Crystal record: Ta6AlGaP (P-6)

This crystal was derived from Zr6Al2P (P-62m) by replacing 50% of the Al by Ga in an ordered pattern, then replacing Zr by Ta.

How was it computed?
Our DFT code relaxed the cell in r2SCAN, with our DFT code's soft PAW datasets, plane waves to 500 eV, Gaussian smearing of 0.1 eV. A copy was also relaxed with the hybrid HSE06 (our DFT code), PBEsol (our DFT code) and the machine-learned potential MACE-MPA-0.

Computing times, on virtual CPUs of a shared AMD EPYC server
Method | k-points | One run
r2SCAN (our DFT code) | 5×5×9 | 44 s on 1 CPU
r2SCAN (VASP) | 5×5×9 | not given
PBEsol (our DFT code) | 5×5×9 | 22 s on 1 CPU
MS0 (VASP) | 5×5×9 | not given
r2SCAN+D3(BJ) (our DFT code) | 5×5×9 | 37 s on 1 CPU
HSE06 (our DFT code) | 5×5×9 | 76 s on 4 CPUs
HSEsol (our DFT code) | 5×5×9 | 66 s on 4 CPUs
MACE-MPA-0 | n/a | under 1 s on 1 CPU
One run is the wall time to compute the 9-atom cell from scratch, at fixed geometry with those k-points, plus any analysis of its bands, orbitals and charges, which differs between methods.

A machine-learned potential finds that this structure, once disturbed, distorts and gains at least 6 meV per atom. The formation energy's elemental references include orthorhombic P. HSE06 tends to make a metal's bands too wide and its moments too large, so a GGA is often nearer to measurement. The density of states is a broadened average over interpolated bands, and can be 20% or more from the value at the Fermi level itself.

What does the calculation predict?
Property | r2SCAN | HSE06 | PBEsol | MACE-MPA-0
Formation energy (eV/atom) | −0.437 | −0.498 | −0.413 | −0.396
Volume per atom (Å³) | 16.60 | 16.62 | 16.34 | 16.34
Bulk modulus (GPa) | n/a | n/a | n/a | 200
Density of states at E_F (states/eV per atom) | 0.48 | 0.35 | 0.55 | n/a

It has no band gap in r2SCAN, and the states at the Fermi level are mainly Ta d. It has none in HSE06 or HSEsol either.

What is known of its stability?
At 0 K, MACE-MPA-0 finds it unstable, with imaginary vibration in a supercell of 36 atoms (down to 59i cm⁻¹).

Where are the atoms?
{"space_group": "P-6 (No. 174)", "abc_angstrom": [7.216, 7.216, 3.314], "angles": [90, 90, 120], "sites": [["Ga", "1e", 0.6667, 0.3333, 0], ["Al", "1c", 0.3333, 0.6667, 0], ["P", "1b", 0, 0, 0.5], ["Ta", "3j", 0.2563, 0.2555, 0], ["Ta", "3k", 0.3764, 0.002, 0.5]]}